Relaxed structures from a DFT study of P on O's site in SiO2 (P3221)

They can include metastable forms and reference structures, such as a clean host or a free molecule. Learned potentials proposed many of the starting structures, and made any amorphous part.

A periodic cell (O107PSi54, charge +5), relaxed in r2SCAN:
162
Lattice="7.3794 -4.2605 -10.8317 0 8.521 -10.8317 7.3794 4.2605 10.8317" pbc="T T T"
O 8.818 5.433 -17.336
O 5.823 3.602 -16.99
Si 3.964 6.3 -16.258
Si 6.285 2.231 -16.245
Si 8.784 6.395 -16.062
O 7.725 2.471 -15.572
O 10.213 6.717 -15.404
O 7.767 5.882 -14.929
Si 8.711 1.954 -14.397
Si 11.282 6.054 -14.369
Si 6.3 6.161 -14.342
O 8.174 0.548 -13.801
O 10.702 4.69 -13.76
O 5.659 4.821 -13.752
O 6.271 7.35 -13.257
O 8.745 3.039 -13.194
O 11.547 7.066 -13.112
Si 7.221 -0.022 -12.631
Si 4.747 4.222 -12.556
Si 9.694 4.192 -12.588
O 8.781 5.421 -12.065
O 6.297 1.146 -11.996
O 3.809 5.372 -11.933
O 3.191 7.89 -11.477
O 8.204 7.925 -11.508
O 8.099 -0.641 -11.421
O 5.706 3.642 -11.378
O 10.558 3.648 -11.332
O 13.145 8.144 -11.216
Si 8.716 6.519 -10.882
Si 6.305 2.254 -10.84
Si 3.771 6.542 -10.812
Si 11.143 2.275 -10.726
O 5.255 6.83 -10.252
O 10.177 6.746 -10.232
O 7.734 2.418 -10.135
O 7.599 -2.852 -10.037
O 7.708 6.028 -9.719
O 12.614 5.999 -9.719
O 5.307 1.75 -9.611
O 2.814 6.06 -9.595
O 10.18 1.755 -9.515
Si 3.841 2.164 -9.15
Si 11.141 6.197 -9.067
Si 6.256 6.318 -9.094
Si 8.739 2.109 -8.93
Si 1.36 6.276 -8.936
O 13.075 8.912 -8.609
O 5.687 4.931 -8.469
O 10.664 4.817 -8.404
O 3.25 9.08 -8.341
O 8.251 9.122 -8.33
O 3.639 0.698 -8.099
O 8.168 0.834 -8.007
O 3.733 3.268 -8.013
O 11.204 7.277 -7.862
O 6.325 7.385 -7.892
O 8.702 3.265 -7.811
O 1.391 7.342 -7.728
P 4.939 -0.22 -7.469
Si 4.714 4.384 -7.335
Si 12.236 8.374 -7.329
Si 9.729 4.347 -7.178
Si 7.222 8.533 -7.22
Si 2.343 8.506 -7.141
O 11.211 1.172 -6.695
O 11.389 9.63 -6.712
O 6.278 9.735 -6.71
O 5.902 0.826 -6.564
Si 7.762 0.605 -6.513
O 13.717 5.324 -6.532
O 3.849 5.437 -6.531
O 8.849 5.516 -6.524
O 3.718 -0.653 -6.321
O 5.673 3.528 -6.286
O 0.919 3.625 -6.094
O 10.624 3.647 -6.022
O 3.265 7.933 -5.95
O 8.089 7.974 -5.979
O 8.143 -0.704 -5.792
Si 11.194 2.242 -5.493
Si 5.996 2.257 -5.458
O 7.648 1.87 -5.336
Si 1.373 2.314 -5.321
Si 3.791 6.545 -5.334
Si 8.7 6.622 -5.35
O 5.378 -1.873 -4.794
O 5.274 6.767 -4.76
O 12.599 2.398 -4.748
O 2.859 2.5 -4.718
O 10.15 6.951 -4.718
O 10.108 1.61 -4.426
O 10.142 10.395 -4.44
O 12.598 6.086 -4.271
O 5.304 10.114 -4.291
O 2.807 5.989 -4.183
O 7.72 6.036 -4.195
O 5.307 1.907 -4.109
Si 8.718 1.842 -3.723
Si 8.684 10.541 -3.704
Si 13.63 1.975 -3.584
Si 6.252 6.311 -3.563
Si 11.148 6.311 -3.615
Si 3.783 2.044 -3.47
O 10.56 4.89 -3.105
O 3.42 0.55 -3.016
O 8.076 0.579 -3.036
O 8.269 9.15 -3.013
O 13.176 0.57 -2.894
O 8.576 3.191 -2.891
O 5.686 4.939 -2.913
O 8.803 11.677 -2.565
O 13.642 3.098 -2.432
O 6.315 7.473 -2.433
O 3.832 3.14 -2.32
O 11.223 7.299 -2.333
Si 9.543 4.243 -2.051
Si 2.387 -0.01 -1.887
Si 12.17 -0.073 -1.836
Si 7.19 -0.014 -1.781
Si 7.324 8.572 -1.831
Si 4.775 4.326 -1.725
O 10.988 0.917 -1.384
O 1.518 1.259 -1.414
O 8.63 5.329 -1.291
O 6.308 1.179 -1.175
O 6.485 9.834 -1.204
O 3.81 5.429 -1.068
O 10.407 3.44 -0.93
O 8.219 7.876 -0.664
O 5.739 3.688 -0.599
Si 10.969 2.096 -0.27
Si 1.317 2.203 -0.121
Si 8.617 6.42 -0.097
Si 6.186 2.273 0.02
Si 6.326 10.775 0.075
O 12.514 2.148 0.266
O 10.123 6.452 0.566
O 2.65 2.433 0.722
O 7.641 2.495 0.699
O 5.237 6.77 0.711
Si 13.466 0.956 0.793
O 7.724 11.126 0.755
O 10.118 1.695 1.035
O 5.156 1.735 1.127
O 7.692 5.948 1.131
Si 3.722 1.949 1.829
Si 8.698 1.929 1.751
Si 6.25 6.201 1.828
O 8.171 9.124 2.423
O 5.762 4.793 2.452
O 8.971 3.12 2.882
O 3.803 3.088 2.975
O 6.393 7.278 3.025
Si 4.763 4.223 3.587
Si 7.285 8.482 3.614
Si 9.697 4.247 3.657
O 8.902 5.342 4.403
O 5.612 3.642 4.84
Si 6.204 2.236 5.365
O 7.691 2.503 5.957
O 7.721 6.042 6.61

A periodic cell (O47PSi24, charge +5), relaxed in r2SCAN:
72
Lattice="-4.9196 -8.521 0 -9.8392 0 0 0 0 -10.8317" pbc="T T T"
Si -6.03 -1.885 -10.82
O -7.37 -6.509 -10.235
O -9.964 -6.979 -10.148
O -9.623 -1.899 -10.055
O -4.607 -1.648 -10.1
Si -6.41 -7.746 -9.951
O -4.896 -7.286 -9.989
O -12.432 -6.008 -9.888
O -2.24 -2.713 -9.778
O -6.967 -2.451 -9.367
Si -11.078 -6.426 -9.137
Si -3.66 -2.488 -9.123
Si -8.563 -1.924 -8.898
O -1.931 -0.071 -8.651
O -10.491 -5.108 -8.377
O -4.466 -3.703 -8.364
P -6.76 -3.775 -8.195
O -11.335 -7.608 -8.074
O -8.483 -3.355 -7.964
O -8.487 -0.701 -7.934
O -3.498 -1.784 -7.524
Si -9.778 -4.331 -7.207
Si -2.582 -0.307 -7.186
Si -12.476 -8.157 -7.102
O -6.101 -2.937 -6.78
O -8.455 -7.669 -6.665
Si -4.323 -3.182 -6.717
O -10.698 -3.17 -6.625
O -13.453 -7.031 -6.541
O -8.909 -5.143 -6.171
O -1.54 -0.735 -6.069
O -3.817 -4.46 -5.946
O -6.765 -0.487 -5.94
Si -8.475 -6.543 -5.464
Si -10.846 -2.103 -5.4
Si -6.249 -1.851 -5.357
Si -3.502 -5.962 -5.327
O -4.583 -2.137 -5.153
O -7.005 -6.307 -4.877
O -11.835 -5.995 -4.771
O -9.44 -1.797 -4.718
O -2.14 -2.703 -4.405
O -9.488 -6.968 -4.298
O -4.515 -6.377 -4.16
O -6.999 -2.491 -4.137
Si -3.535 -2.428 -3.677
Si -10.905 -6.616 -3.593
Si -6.02 -6.466 -3.61
Si -8.501 -2.278 -3.494
O -11.433 -8.019 -2.952
O -8.991 -3.704 -2.976
O -6.32 -7.9 -2.868
O -4.217 -3.626 -2.891
O -3.384 -1.176 -2.671
O -6.223 -5.291 -2.502
O -10.827 -5.503 -2.416
O -8.459 -1.172 -2.332
Si -7.504 -8.485 -1.977
Si -12.454 -8.484 -1.79
Si -9.955 -4.29 -1.835
Si -5.23 -4.261 -1.769
O -8.567 -7.409 -1.476
O -13.312 -7.223 -1.308
O -10.888 -3.037 -1.29
O -6.07 -3.034 -1.075
O -9.059 -4.858 -0.598
O -4.467 -4.943 -0.513
O -6.796 -0.573 -0.429
O -1.754 -0.503 -0.43
Si -8.779 -6.402 -0.222
Si -3.837 -6.347 -0.01
Si -11.032 -2.105 -0.018

A periodic cell (O107PSi54, charge +5), relaxed in r2SCAN:
162
Lattice="7.3794 -4.2605 -10.8317 0 8.521 -10.8317 7.3794 4.2605 10.8317" pbc="T T T"
O 8.829 5.68 -17.421
O 5.733 3.593 -16.957
Si 3.807 6.31 -16.272
Si 6.246 2.236 -16.239
O 7.689 2.471 -15.561
O 5.25 6.545 -15.628
O 7.73 6.209 -15.082
Si 8.664 1.981 -14.371
Si 11.236 6.119 -14.417
Si 6.263 6.246 -14.407
O 10.619 4.74 -13.868
O 8.135 0.602 -13.707
O 5.826 4.881 -13.639
O 6.2 7.444 -13.322
O 8.691 3.077 -13.173
O 11.483 7.063 -13.104
Si 7.23 -0.08 -12.573
Si 9.682 4.241 -12.648
Si 4.729 4.279 -12.614
O 8.785 5.455 -12.091
O 3.763 5.386 -11.963
O 6.285 1.05 -11.824
O 3.162 7.931 -11.532
O 8.134 7.94 -11.542
O 8.093 -0.69 -11.352
O 10.615 3.685 -11.439
O 5.529 3.563 -11.337
O 13.03 8.08 -11.162
Si 8.645 6.543 -10.911
Si 3.688 6.573 -10.857
Si 6.323 2.294 -10.845
Si 13.552 6.448 -10.67
O 5.171 6.825 -10.29
O 10.059 6.759 -10.159
O 7.701 2.58 -10.076
O 7.513 -2.929 -10.006
O 7.608 5.983 -9.806
O 10.207 1.76 -9.684
O 12.436 5.868 -9.683
O 2.702 6.141 -9.647
O 5.311 1.781 -9.38
Si 6.188 6.344 -9.152
Si 8.774 1.911 -9.078
Si 3.684 2.29 -8.994
Si 10.974 6.104 -9.01
Si 1.298 6.357 -8.882
O 12.92 8.809 -8.592
O 10.323 4.701 -8.452
O 5.645 4.978 -8.445
O 8.102 0.606 -8.339
O 3.328 9.089 -8.259
O 8.217 9.265 -8.291
P 5.433 0.462 -8.234
O 3.76 0.832 -8.035
O 6.301 7.454 -8.008
O 3.672 3.432 -7.926
O 11.121 7.109 -7.752
O 1.353 7.484 -7.726
O 8.81 2.675 -7.529
Si 4.679 4.547 -7.252
Si 12.088 8.319 -7.276
Si 7.222 8.528 -7.258
Si 9.689 4.145 -7.08
Si 2.295 8.646 -7.101
O 6.157 1.241 -6.89
Si 8.06 1.026 -6.735
O 11.223 1.129 -6.655
O 11.233 9.564 -6.702
O 6.249 9.628 -6.618
O 13.668 5.346 -6.538
O 3.807 5.654 -6.544
O 8.665 5.163 -6.398
O 5.611 3.738 -6.159
O 8.132 7.779 -6.16
O 3.388 -0.745 -6.059
O 0.787 3.582 -6.048
O 10.787 3.624 -6.04
O 8.4 -0.292 -5.924
O 3.113 8.069 -5.831
Si 6.028 2.367 -5.525
Si 1.358 2.24 -5.409
Si 11.259 2.194 -5.444
Si 8.644 6.472 -5.392
Si 8.798 -1.811 -5.348
O 7.681 2.088 -5.289
Si 3.715 6.686 -5.278
O 2.84 2.501 -4.824
O 10.13 6.753 -4.833
O 12.663 2.299 -4.708
O 5.202 6.885 -4.699
O 10.236 -1.661 -4.627
O 10.103 1.697 -4.408
O 5.263 1.797 -4.288
O 10.129 10.124 -4.325
O 5.294 10.175 -4.261
O 2.762 6.024 -4.154
O 12.606 6.045 -4.24
O 7.658 6.091 -4.175
Si 8.676 1.918 -3.754
Si 11.134 6.293 -3.655
Si 8.678 10.459 -3.695
Si 13.715 1.877 -3.558
Si 3.768 1.999 -3.6
Si 6.191 6.335 -3.547
O 3.327 0.554 -3.082
O 8.079 0.634 -3.062
O 5.669 4.901 -3.005
O 10.598 4.905 -3.026
O 8.105 9.119 -3.013
O 8.578 3.236 -2.857
O 13.259 0.482 -2.849
O 8.775 11.615 -2.574
O 11.205 7.412 -2.485
O 13.707 3.032 -2.423
O 3.847 3.097 -2.443
O 6.242 7.403 -2.326
Si 9.553 4.252 -2.008
Si 2.322 -0.017 -1.944
Si 12.168 -0.103 -1.834
Si 7.159 0.037 -1.84
Si 4.747 4.294 -1.824
Si 7.232 8.558 -1.785
O 11.027 0.968 -1.487
O 1.416 1.213 -1.42
O 8.662 5.365 -1.259
O 6.299 1.248 -1.238
O 3.793 5.446 -1.216
O 6.384 9.787 -1.122
O 10.409 3.456 -0.878
O 5.657 3.713 -0.627
O 8.207 7.912 -0.647
Si 10.939 2.061 -0.298
Si 1.25 2.105 -0.086
Si 8.622 6.465 -0.088
Si 3.821 6.555 -0.052
Si 6.162 2.307 -0.021
O 12.459 2.112 0.312
O 10.156 6.537 0.577
O 5.267 6.74 0.617
O 2.594 2.316 0.739
O 7.6 2.564 0.668
Si 13.37 0.888 0.847
O 10.014 1.545 0.898
O 7.538 11.099 0.882
O 5.143 1.722 1.074
O 7.724 6 1.152
Si 8.693 2.003 1.695
Si 3.733 1.928 1.817
Si 6.257 6.236 1.794
O 5.776 4.85 2.452
O 8.231 9.185 2.542
O 9.127 3.264 2.649
O 3.825 3.136 2.892
O 6.333 7.376 2.933
Si 4.798 4.216 3.568
Si 7.247 8.506 3.629
Si 9.804 4.189 3.715
O 8.91 5.394 4.213
O 5.665 3.603 4.784
Si 6.227 2.21 5.38
O 7.727 2.46 5.934
O 7.776 5.921 6.579

A periodic cell (O47PSi24, charge +5), relaxed in r2SCAN:
72
Lattice="-4.9196 -8.521 0 -9.8392 0 0 0 0 -10.8317" pbc="T T T"
Si -10.94 -2.34 -10.782
Si -8.655 -6.077 -10.617
O -10.069 -6.59 -10.171
O -4.743 -1.67 -10.2
Si -6.424 -7.998 -10.093
O -5.192 -7.041 -10.062
O -2.428 -2.874 -10.074
O -12.639 -5.958 -9.95
O -7.202 -2.407 -9.72
O -9.847 -2.011 -9.658
Si -3.84 -2.675 -9.371
Si -11.336 -6.412 -9.16
O -7.779 -5.701 -9.238
Si -8.479 -2.122 -8.828
O -2.134 -0.096 -8.793
O -4.576 -3.93 -8.642
O -11.472 -7.77 -8.331
O -10.957 -5.156 -8.146
O -8.689 -3.676 -8.033
P -7.45 -4.92 -7.931
O -3.512 -2.044 -7.74
O -8.393 -1.01 -7.711
Si -2.618 -0.653 -7.332
Si -12.407 -8.303 -7.112
Si -9.977 -4.462 -7.131
Si -4.475 -3.453 -7.077
O -8.716 -5.524 -6.726
O -8.412 -8.04 -6.63
O -13.343 -7.087 -6.62
O -5.794 -2.769 -6.501
O -1.406 -1.123 -6.441
O -3.78 -4.486 -6.108
O -10.53 -3.558 -5.998
O -6.522 -0.316 -5.933
Si -8.41 -6.821 -5.578
Si -3.466 -5.966 -5.453
Si -10.754 -2.106 -5.256
Si -5.932 -1.662 -5.279
O -6.988 -6.432 -4.984
O -11.833 -5.85 -4.816
O -9.35 -1.566 -4.731
O -4.424 -1.488 -4.696
O -9.525 -6.887 -4.475
O -4.497 -6.385 -4.292
O -6.872 -2.251 -4.134
O -2.006 -2.259 -4.081
Si -10.909 -6.534 -3.689
Si -5.98 -6.321 -3.709
Si -8.367 -2.112 -3.558
Si -3.497 -2.045 -3.489
O -8.866 -3.594 -3.148
O -11.532 -7.864 -3.029
O -6.17 -5.001 -2.814
O -4.062 -3.367 -2.788
O -6.337 -7.59 -2.708
O -10.569 -5.513 -2.485
O -8.468 -1.094 -2.308
O -3.388 -0.869 -2.303
Si -9.652 -4.313 -1.97
Si -5.262 -4.016 -1.908
Si -12.491 -8.357 -1.824
Si -7.221 -8.42 -1.722
O -13.472 -7.17 -1.337
O -6.183 -2.844 -1.279
O -10.553 -3.209 -1.187
O -8.603 -4.923 -0.85
O -4.633 -4.826 -0.635
O -1.396 -0.707 -0.479
O -6.709 -0.344 -0.532
O -7.671 -7.386 -0.327
Si -4.029 -6.221 -0.11
Si -6.223 -1.799 -0.06

A periodic cell (O107PSi54, charge +5), relaxed in r2SCAN:
162
Lattice="7.3794 -4.2605 -10.8317 0 8.521 -10.8317 7.3794 4.2605 10.8317" pbc="T T T"
O 8.855 5.588 -17.387
O 5.857 3.429 -17.093
Si 6.333 2.139 -16.224
O 7.789 2.425 -15.611
O 7.727 6.253 -15.135
Si 6.255 6.306 -14.493
Si 8.759 2.018 -14.381
Si 11.146 6.407 -14.288
O 5.725 4.938 -13.819
O 8.234 0.658 -13.683
O 10.614 5.045 -13.651
O 6.194 7.466 -13.377
O 8.74 3.194 -13.279
O 11.203 7.537 -13.03
Si 4.729 4.343 -12.68
Si 7.183 0.08 -12.617
Si 9.616 4.343 -12.586
O 3.762 5.474 -12.049
O 8.607 5.451 -11.991
O 6.278 1.239 -11.949
O 5.611 3.734 -11.454
O 7.944 -0.663 -11.397
O 10.528 3.731 -11.389
O 3.132 7.939 -11.407
O 7.988 7.926 -11.411
O 13.216 7.756 -11.232
Si 8.449 -2.104 -10.909
Si 11.117 2.32 -10.883
Si 6.197 2.388 -10.83
Si 3.665 6.534 -10.821
Si 8.517 6.525 -10.792
O 5.117 6.738 -10.167
O 7.178 -2.832 -10.113
O 7.645 2.645 -10.127
O 9.995 6.665 -10.108
O 10.111 1.688 -9.758
O 12.363 5.667 -9.748
O 2.647 6.012 -9.67
O 5.204 1.848 -9.625
O 7.556 5.999 -9.614
Si 8.653 1.845 -9.182
Si 10.909 5.88 -9.033
Si 6.093 6.237 -8.991
Si 3.811 2.218 -8.932
Si 1.307 6.206 -8.814
O 12.714 8.632 -8.688
O 7.982 0.485 -8.559
O 10.281 4.471 -8.496
O 5.6 4.827 -8.356
O 3.448 0.612 -8.255
O 3.248 9.009 -8.305
O 7.992 9.134 -8.217
P 4.793 -0.479 -7.972
O 6.13 7.325 -7.802
O 11.133 6.82 -7.724
O 1.357 7.364 -7.687
O 8.762 2.493 -7.56
O 3.865 3.085 -7.607
Si 12.067 8.048 -7.283
Si 9.617 3.952 -7.105
Si 4.755 4.352 -7.067
Si 7.093 8.386 -7.081
Si 2.302 8.546 -7.084
Si 7.91 0.847 -6.982
O 11.221 9.259 -6.628
O 11.151 1.011 -6.537
O 6.502 1.417 -6.479
O 8.67 5.09 -6.505
O 3.778 5.497 -6.523
O 13.708 5.159 -6.415
O 6.184 9.472 -6.312
O 8.447 -0.319 -6.055
O 0.842 3.382 -6.073
O 8.143 7.664 -6.096
O 10.689 3.496 -6.01
O 5.736 3.838 -5.883
O 3.192 7.986 -5.861
Si 11.248 10.44 -5.549
Si 8.806 -1.798 -5.404
Si 11.209 2.108 -5.357
Si 8.685 6.312 -5.412
Si 1.412 2.155 -5.253
Si 3.788 6.59 -5.318
Si 6.307 2.486 -5.232
O 5.273 -1.911 -4.95
O 12.702 2.264 -4.785
O 10.171 6.588 -4.834
O 5.3 6.792 -4.788
O 2.881 2.47 -4.721
O 7.817 2.624 -4.66
O 10.213 -1.568 -4.644
O 10.108 10.364 -4.467
O 7.726 5.88 -4.191
O 12.678 6.095 -4.198
O 10.226 1.695 -4.136
O 5.333 1.845 -4.138
O 2.868 6.034 -4.111
O 5.267 10.503 -4.011
Si 8.692 10.525 -3.677
Si 6.254 6.205 -3.624
Si 11.189 6.265 -3.617
Si 3.849 2.004 -3.509
Si 8.767 1.994 -3.497
Si 13.685 2.033 -3.544
O 3.35 0.571 -2.968
O 5.65 4.837 -3.029
O 8.224 9.122 -3.034
O 8.176 0.623 -2.908
O 10.754 4.875 -2.904
O 13.193 0.722 -2.679
O 13.601 3.268 -2.521
O 11.186 7.456 -2.518
O 8.81 11.624 -2.51
O 6.37 7.311 -2.445
O 3.777 3.113 -2.347
O 8.906 3.06 -2.291
Si 7.332 8.449 -1.867
Si 2.339 0 -1.847
Si 7.128 0.04 -1.811
Si 4.705 4.328 -1.826
Si 9.832 4.253 -1.758
Si 12.299 -0.012 -1.631
O 1.364 1.182 -1.32
O 6.181 1.227 -1.273
O 3.797 5.537 -1.272
O 6.397 9.599 -1.172
O 8.947 5.355 -1.019
O 8.24 7.87 -0.661
O 10.828 3.559 -0.627
O 5.622 3.758 -0.628
O 12.024 1.154 -0.299
Si 5.972 2.288 -0.076
Si 8.668 6.504 0.065
Si 6.204 10.391 0.177
Si 11.001 2.35 0.355
O 5.17 6.792 0.648
O 7.353 2.448 0.73
Si 13.311 0.498 0.759
O 4.846 1.741 0.922
O 2.272 2.348 0.933
O 10.036 6.807 0.89
O 9.776 1.57 0.96
O 7.468 10.908 0.998
O 7.61 5.951 1.141
O 11.948 2.839 1.648
Si 3.541 1.905 1.828
Si 8.391 1.89 1.773
Si 6.148 6.195 1.788
O 5.596 4.813 2.401
O 8.235 9.037 2.596
O 8.722 3.152 2.771
O 3.738 3.038 2.964
O 6.285 7.274 2.981
Si 9.618 4.126 3.592
Si 4.709 4.156 3.581
Si 7.258 8.344 3.682
O 10.962 3.25 4.162
O 8.932 5.124 4.554
O 5.688 3.538 4.705
Si 6.181 2.23 5.497
O 7.683 2.521 6.012
O 7.789 5.972 6.759

A periodic cell (O47PSi24, charge +4, atomic moments summing to 0.5 μB), relaxed in r2SCAN:
72
Lattice="-4.9196 -8.521 0 -9.8392 0 0 0 0 -10.8317" pbc="T T T"
O -7.208 -6.378 -10.238
O -4.633 -1.598 -10.232
O -12.266 -5.994 -10.146
O -2.216 -2.635 -10.026
Si -6.279 -7.62 -9.878
O -9.751 -6.799 -9.941
O -9.616 -1.681 -9.921
O -4.776 -7.118 -9.826
O -7.07 -2.346 -9.645
Si -3.661 -2.519 -9.392
Si -11.129 -6.558 -9.163
Si -8.458 -2.158 -8.879
O -4.341 -3.825 -8.698
O -6.829 -8.474 -8.632
O -11.503 -7.923 -8.407
O -8.852 -3.622 -8.252
O -10.888 -5.414 -8.011
O -3.389 -1.915 -7.723
O -8.385 -1.116 -7.647
Si -9.922 -4.372 -7.338
Si -2.551 -0.502 -7.268
Si -12.401 -8.387 -7.145
Si -4.317 -3.374 -7.138
O -8.488 -7.944 -6.597
O -13.302 -7.134 -6.649
O -5.613 -2.673 -6.522
O -8.801 -5.34 -6.369
O -10.69 -3.423 -6.338
O -3.772 -4.503 -6.179
O -1.489 -0.887 -6.164
P -7.194 -4.737 -6.043
O -6.488 -0.302 -5.917
Si -8.663 -6.816 -5.503
Si -3.472 -5.98 -5.529
Si -10.799 -2.165 -5.318
Si -5.862 -1.629 -5.256
O -7.177 -6.145 -4.954
O -11.905 -5.851 -4.775
O -9.368 -1.758 -4.747
O -4.404 -1.473 -4.562
O -4.651 -6.357 -4.475
O -9.597 -6.903 -4.273
O -2.043 -2.578 -4.204
O -6.866 -2.335 -4.215
Si -11.015 -6.441 -3.572
Si -5.992 -6.398 -3.639
Si -8.352 -2.21 -3.575
Si -3.445 -2.251 -3.482
O -8.805 -3.677 -3.066
O -11.579 -7.81 -2.977
O -6.456 -7.803 -3.005
O -4.128 -3.584 -2.9
O -6.152 -5.201 -2.601
O -10.777 -5.3 -2.466
O -8.422 -1.139 -2.379
O -3.155 -1.25 -2.236
Si -9.802 -4.151 -1.884
Si -12.503 -8.411 -1.803
Si -7.42 -8.388 -1.832
Si -5.194 -4.132 -1.805
O -8.499 -7.302 -1.391
O -13.524 -7.252 -1.329
O -10.608 -2.828 -1.344
O -6.068 -2.915 -1.208
O -4.457 -4.882 -0.569
O -8.972 -4.772 -0.636
O -6.667 -0.399 -0.571
O -1.553 -0.296 -0.399
Si -8.656 -6.266 -0.139
Si -3.824 -6.276 -0.044
Si -10.863 -1.954 -0.041
Si -6.141 -1.816 -0.019

A periodic cell (O107PSi54, charge +4, atomic moments summing to 0.5 μB), relaxed in r2SCAN:
162
Lattice="7.3794 -4.2605 -10.8317 0 8.521 -10.8317 7.3794 4.2605 10.8317" pbc="T T T"
O 8.874 5.628 -17.464
O 5.743 3.485 -16.914
Si 6.277 2.139 -16.166
O 7.72 2.42 -15.527
O 7.58 6.335 -15.345
Si 6.246 6.335 -14.488
Si 8.719 1.913 -14.354
Si 11.196 6.182 -14.398
O 5.637 4.977 -13.931
O 10.587 4.81 -13.841
O 8.205 0.533 -13.689
O 8.752 3.041 -13.192
O 11.406 7.185 -13.119
Si 4.72 4.313 -12.717
Si 7.207 -0.039 -12.551
Si 9.668 4.24 -12.64
O 3.792 5.449 -12.055
O 8.706 5.415 -12.09
O 6.317 1.149 -11.92
O 5.701 3.684 -11.597
O 8.038 7.872 -11.523
O 3.227 7.952 -11.501
O 10.637 3.721 -11.447
O 8.029 -0.728 -11.334
O 13.016 8.051 -11.14
Si 6.197 2.345 -10.851
Si 3.688 6.548 -10.858
Si 8.559 6.481 -10.882
Si 13.495 6.397 -10.709
O 7.666 2.644 -10.174
O 5.136 6.756 -10.204
O 9.99 6.678 -10.144
O 7.616 -3.061 -10.002
O 10.171 1.73 -9.79
O 7.557 5.921 -9.755
O 5.206 1.902 -9.651
O 12.387 5.783 -9.741
O 2.633 6.077 -9.729
Si 8.702 1.869 -9.25
Si 6.129 6.203 -9.066
Si 10.932 5.967 -9.048
Si 3.78 2.089 -8.933
Si 1.262 6.287 -8.918
O 8.082 0.51 -8.587
O 10.321 4.555 -8.497
O 13.002 8.657 -8.545
O 5.59 4.822 -8.428
O 8.124 9.042 -8.436
O 3.322 9.044 -8.324
O 6.247 7.28 -7.875
O 11.151 6.934 -7.762
O 1.336 7.442 -7.785
O 8.849 2.535 -7.607
O 3.876 3.059 -7.646
Si 12.138 8.106 -7.291
Si 7.223 8.389 -7.256
Si 2.313 8.572 -7.155
Si 9.665 4.008 -7.121
Si 4.73 4.344 -7.149
Si 8.046 0.931 -7.031
O 11.193 9.312 -6.698
O 3.776 5.509 -6.585
O 6.334 9.541 -6.571
O 11.186 1.031 -6.494
O 6.666 1.541 -6.496
O 8.669 5.1 -6.505
O 13.692 5.245 -6.451
O 3.382 -0.934 -6.263
O 8.235 7.713 -6.191
P 5.032 -0.423 -6.065
O 8.516 -0.262 -6.087
O 0.838 3.469 -6.09
O 10.742 3.543 -6.037
O 5.743 3.916 -5.944
O 3.133 7.964 -5.905
Si 8.829 -1.766 -5.484
Si 10.964 10.308 -5.514
Si 8.676 6.355 -5.442
Si 3.73 6.568 -5.351
Si 1.373 2.172 -5.331
Si 11.228 2.162 -5.337
Si 6.368 2.614 -5.266
O 5.059 -1.787 -4.945
O 10.166 6.575 -4.85
O 2.857 2.46 -4.778
O 12.699 2.318 -4.73
O 5.209 6.808 -4.748
O 10.176 -1.648 -4.623
O 7.825 2.797 -4.609
O 10.041 10.027 -4.303
O 5.237 10.192 -4.266
O 10.186 1.776 -4.163
O 5.354 1.895 -4.239
O 2.796 5.966 -4.176
O 7.675 6.034 -4.224
O 12.636 5.988 -4.162
Si 3.862 2.024 -3.594
Si 11.145 6.221 -3.612
Si 6.207 6.268 -3.598
Si 8.613 10.441 -3.589
Si 13.69 1.94 -3.515
Si 8.762 2.09 -3.472
O 3.43 0.547 -3.081
O 8.123 0.69 -2.987
O 5.72 4.84 -3.013
O 10.669 4.87 -2.881
O 8.107 9.094 -2.903
O 13.201 0.56 -2.786
O 6.189 -1.008 -2.593
O 11.161 7.457 -2.56
O 8.861 11.622 -2.541
O 3.85 3.095 -2.399
O 13.639 3.103 -2.4
O 6.247 7.346 -2.378
O 8.848 3.099 -2.227
Si 2.412 0.008 -1.927
Si 12.11 -0.012 -1.767
Si 7.162 0.073 -1.84
Si 4.778 4.289 -1.823
Si 9.769 4.304 -1.676
Si 7.165 8.498 -1.736
O 1.5 1.238 -1.426
O 11.042 1.077 -1.274
O 3.857 5.494 -1.275
O 6.23 1.216 -1.211
O 6.277 9.763 -1.188
O 8.862 5.477 -1.064
O 5.674 3.719 -0.605
O 10.731 3.661 -0.528
O 8.051 7.926 -0.512
Si 1.267 2.105 -0.082
Si 11.062 2.167 -0.057
Si 3.825 6.571 -0.082
Si 6.16 2.302 -0.01
Si 8.668 6.565 0.11
O 12.581 2.061 0.512
O 7.628 2.486 0.636
O 5.253 6.758 0.625
O 2.61 2.364 0.744
O 10.088 6.872 0.821
Si 13.466 0.789 0.909
O 7.481 11.012 0.855
O 10.082 1.669 1.114
O 5.158 1.77 1.129
O 7.688 5.945 1.238
Si 8.617 1.895 1.747
Si 3.721 1.929 1.832
Si 6.204 6.214 1.817
O 5.638 4.848 2.45
O 10.696 4.89 2.525
O 8.185 9.14 2.547
O 8.763 3.012 2.938
O 3.774 3.074 2.98
O 6.276 7.343 2.973
Si 9.625 4.209 3.499
Si 4.748 4.183 3.619
Si 7.253 8.425 3.654
O 8.832 5.18 4.451
O 5.715 3.543 4.742
Si 6.226 2.16 5.388
O 7.685 2.43 6.037
O 7.781 5.978 6.705
